Trigonal BaZnS2 from first principles

BaZnS2 was derived from BaHgS2 (R-3m) by replacing Hg by Zn.

Structure relaxed by HSE06 in the program VASP. Also run on that structure: G0W0@r2SCAN (VASP). Relaxed separately: r2SCAN (VASP) and the machine-learned potential PET-OMat-S.

Computing times, on virtual CPUs of a shared Intel Xeon server
Method | k-points | One run
HSE06 (VASP) | 5×5×5 | not given
r2SCAN (VASP) | 7×7×7 | not given
rMS-RPBEl (VASP) | 7×7×7 | not given
SCAN (GPAW) | 7×7×7 | 9.7 min on 2 CPUs
RS-DDH (VASP) | 4×4×4 | not given
G0W0@r2SCAN (VASP) | 4×4×4 | not given
evGW0@r2SCAN (VASP) | 3×3×3 | not given
PET-OMat-S | n/a | under 1 s on 1 CPU
One run is the wall time to compute the 4-atom cell from scratch, at fixed geometry with those k-points, plus any analysis of its bands, orbitals and charges, which differs between methods. One run of RS-DDH (VASP) leaves out the run for its permittivity. Semilocal runs correct the energies, forces and stresses of HSE06 (VASP) for a coarse k-mesh, and a single run's time leaves them out.

The G0W0@r2SCAN gap is rough, as its basis and k-mesh aren't fully converged. The formation energy's elemental references include the S8 molecule.

The crystal is trigonal (R-3m). Its primitive cell in JSON:
{"lattice_angstrom": [[-4.8707, 0.0, 0.0], [2.4353, -4.2181, 0.0], [2.4353, 1.406, 7.204]], "species": ["S", "S", "Ba", "Zn"], "fractional": [[0.8038, 0.4019, 0.2058], [0.1962, 0.5981, 0.7942], [0.0, 0.0, 0.0], [0.0, 0.5, 0.5]]}

Ba has 6 S at 3.18 Å.

Band gap (eV): HSE06 gives 3.74, G0W0@r2SCAN gives 4.58, r2SCAN gives 3.14
Formation energy (eV/atom): HSE06 gives −1.428, r2SCAN gives −1.478, PET-OMat-S gives −1.289
Volume per atom (Å³): HSE06 gives 37.00, r2SCAN gives 36.90, PET-OMat-S gives 37.97
Bulk modulus (GPa): PET-OMat-S gives 25
Shear modulus (GPa): PET-OMat-S gives 5
Highest TO phonon at Γ (cm⁻¹): PET-OMat-S gives 456

In HSE06 the gap is indirect. The self-consistent evGW0@r2SCAN in the program VASP gives a band gap of 4.78 eV.

At 0 K, PBEsol in the program VASP finds a vibration that is very soft or unstable, though PBEsol in the program GPAW finds no imaginary vibration at the zone centre.